Relaxed structures: Hf4S2Se5Te

One point defect at a time was put into Hf4S2Se5Te: S vacancy (site 1 of 2); Se-on-S antisite (site 2 of 2). The perfect cell has 48 atoms. Its lattice was held, and the atoms relaxed.

Hf4S2Se5Te (P3m1), relaxed in r2SCAN+D3(BJ):
{"group": "P3m1", "cell": {"a": 3.742, "c": 24.863}, "sites": [["Hf", "1b", "1/3", "2/3", 0.0072], ["Hf", "1b", "1/3", "2/3", 0.2549], ["Hf", "1b", "1/3", "2/3", 0.4953], ["Hf", "1b", "1/3", "2/3", 0.7475], ["S", "1a", 0, 0, 0.8024], ["S", "1c", "2/3", "1/3", 0.4406], ["Se", "1a", 0, 0, 0.0681], ["Se", "1a", 0, 0, 0.3176], ["Se", "1a", 0, 0, 0.559], ["Se", "1c", "2/3", "1/3", 0.192], ["Se", "1c", "2/3", "1/3", 0.6839], ["Te", "1c", "2/3", "1/3", 0.9316]]}

Hf4S2Se5Te (P3m1), relaxed in rVV10:
{"group": "P3m1", "cell": {"a": 3.782, "c": 24.833}, "sites": [["Hf", "1a", 0, 0, 0.0072], ["Hf", "1a", 0, 0, 0.2553], ["Hf", "1a", 0, 0, 0.4951], ["Hf", "1a", 0, 0, 0.7474], ["S", "1b", "1/3", "2/3", 0.4398], ["S", "1c", "2/3", "1/3", 0.8031], ["Se", "1b", "1/3", "2/3", 0.191], ["Se", "1b", "1/3", "2/3", 0.6823], ["Se", "1c", "2/3", "1/3", 0.0695], ["Se", "1c", "2/3", "1/3", 0.3193], ["Se", "1c", "2/3", "1/3", 0.5603], ["Te", "1b", "1/3", "2/3", 0.9297]]}

A neutral S vacancy (site 1 of 2) in Hf4S2Se5Te (P3m1), 48-atom cell, relaxed in r2SCAN+D3(BJ):
{"group": "P3m1", "cell": {"a": 7.485, "c": 24.863}, "sites": [["Hf", "1c", "2/3", "1/3", 0.2519], ["Hf", "1c", "2/3", "1/3", 0.504], ["Hf", "1c", "2/3", "1/3", 0.7451], ["Hf", "1c", "2/3", "1/3", 0.9946], ["Hf", "3d", 0.1666, 0.3333, 0.504], ["Hf", "3d", 0.1667, 0.3333, 0.7452], ["Hf", "3d", 0.1667, 0.3334, 0.9935], ["Hf", "3d", 0.168, 0.3359, 0.2532], ["S", "1b", "1/3", "2/3", 0.5586], ["S", "3d", 0.002, 0.501, 0.1972], ["S", "3d", 0.3333, 0.1667, 0.5587], ["Se", "1a", 0, 0, 0.4402], ["Se", "1a", 0, 0, 0.6824], ["Se", "1a", 0, 0, 0.9326], ["Se", "1b", "1/3", "2/3", 0.3167], ["Se", "1b", "1/3", "2/3", 0.8081], ["Se", "3d", 0.0001, 0.5, 0.6824], ["Se", "3d", 0.3328, 0.1664, 0.3149], ["Se", "3d", 0.3334, 0.1667, 0.808], ["Se", "3d", 0.5001, 0.0001, 0.4402], ["Se", "3d", 0.5006, 0.0012, 0.933], ["Te", "1b", "1/3", "2/3", 0.0691], ["Te", "3d", 0.3314, 0.1657, 0.0696]]}

A neutral S vacancy (site 1 of 2) in Hf4S2Se5Te (P3m1), 48-atom cell, relaxed in rVV10:
{"group": "P3m1", "cell": {"a": 7.563, "c": 24.833}, "sites": [["Hf", "1c", "2/3", "1/3", 0.2514], ["Hf", "1c", "2/3", "1/3", 0.5041], ["Hf", "1c", "2/3", "1/3", 0.7448], ["Hf", "1c", "2/3", "1/3", 0.9945], ["Hf", "3d", 0.1666, 0.3332, 0.504], ["Hf", "3d", 0.1667, 0.3333, 0.7448], ["Hf", "3d", 0.1667, 0.3335, 0.9933], ["Hf", "3d", 0.1699, 0.3399, 0.2541], ["S", "1b", "1/3", "2/3", 0.5593], ["S", "3d", 0.0021, 0.501, 0.1968], ["S", "3d", 0.3335, 0.1667, 0.5593], ["Se", "1a", 0, 0, 0.4388], ["Se", "1a", 0, 0, 0.6807], ["Se", "1a", 0, 0, 0.931], ["Se", "1b", "1/3", "2/3", 0.3189], ["Se", "1b", "1/3", "2/3", 0.8091], ["Se", "3d", 0.0001, 0.5, 0.6807], ["Se", "3d", 0.3311, 0.1655, 0.3165], ["Se", "3d", 0.3334, 0.1667, 0.8091], ["Se", "3d", 0.5001, 0.0002, 0.4386], ["Se", "3d", 0.5006, 0.0013, 0.9314], ["Te", "1b", "1/3", "2/3", 0.0707], ["Te", "3d", 0.3313, 0.1656, 0.0713]]}

A neutral Se-on-S antisite (site 2 of 2) in Hf4S2Se5Te (P3m1), 48-atom cell, relaxed in r2SCAN+D3(BJ):
{"group": "P3m1", "cell": {"a": 7.485, "c": 24.863}, "sites": [["Hf", "1b", "1/3", "2/3", 0.2521], ["Hf", "1b", "1/3", "2/3", 0.5036], ["Hf", "1b", "1/3", "2/3", 0.7465], ["Hf", "1b", "1/3", "2/3", 0.993], ["Hf", "3d", 0.3333, 0.1667, 0.2521], ["Hf", "3d", 0.3333, 0.1667, 0.9931], ["Hf", "3d", 0.3334, 0.1667, 0.746], ["Hf", "3d", 0.3361, 0.1681, 0.503], ["S", "1c", "2/3", "1/3", 0.1972], ["S", "3d", 0.1667, 0.3334, 0.1972], ["S", "3d", 0.5, 0, 0.5581], ["Se", "1a", 0, 0, 0.3156], ["Se", "1a", 0, 0, 0.5652], ["Se", "1a", 0, 0, 0.8088], ["Se", "1c", "2/3", "1/3", 0.4391], ["Se", "1c", "2/3", "1/3", 0.6832], ["Se", "1c", "2/3", "1/3", 0.9322], ["Se", "3d", 0, 0.5, 0.3156], ["Se", "3d", 0.1663, 0.3326, 0.4399], ["Se", "3d", 0.1667, 0.3333, 0.9322], ["Se", "3d", 0.1671, 0.3342, 0.6835], ["Se", "3d", 0.5003, 0.0005, 0.809], ["Te", "1a", 0, 0, 0.0687], ["Te", "3d", 0, 0.5, 0.0687]]}

A neutral Se-on-S antisite (site 2 of 2) in Hf4S2Se5Te (P3m1), 48-atom cell, relaxed in rVV10:
{"group": "P3m1", "cell": {"a": 7.563, "c": 24.833}, "sites": [["Hf", "1b", "1/3", "2/3", 0.2521], ["Hf", "1b", "1/3", "2/3", 0.504], ["Hf", "1b", "1/3", "2/3", 0.7462], ["Hf", "1b", "1/3", "2/3", 0.993], ["Hf", "3d", 0.3333, 0.1667, 0.2521], ["Hf", "3d", 0.3333, 0.1667, 0.993], ["Hf", "3d", 0.3334, 0.1667, 0.7456], ["Hf", "3d", 0.3362, 0.1681, 0.5031], ["S", "1c", "2/3", "1/3", 0.1965], ["S", "3d", 0.1667, 0.3334, 0.1965], ["S", "3d", 0.5, 0.0001, 0.559], ["Se", "1a", 0, 0, 0.3172], ["Se", "1a", 0, 0, 0.5665], ["Se", "1a", 0, 0, 0.8098], ["Se", "1c", "2/3", "1/3", 0.4377], ["Se", "1c", "2/3", "1/3", 0.6814], ["Se", "1c", "2/3", "1/3", 0.9308], ["Se", "3d", 0, 0.5, 0.3172], ["Se", "3d", 0.1663, 0.3327, 0.4386], ["Se", "3d", 0.1666, 0.3333, 0.9308], ["Se", "3d", 0.1672, 0.3344, 0.6818], ["Se", "3d", 0.5003, 0.0007, 0.81], ["Te", "1a", 0, 0, 0.0704], ["Te", "3d", 0, 0.5, 0.0704]]}
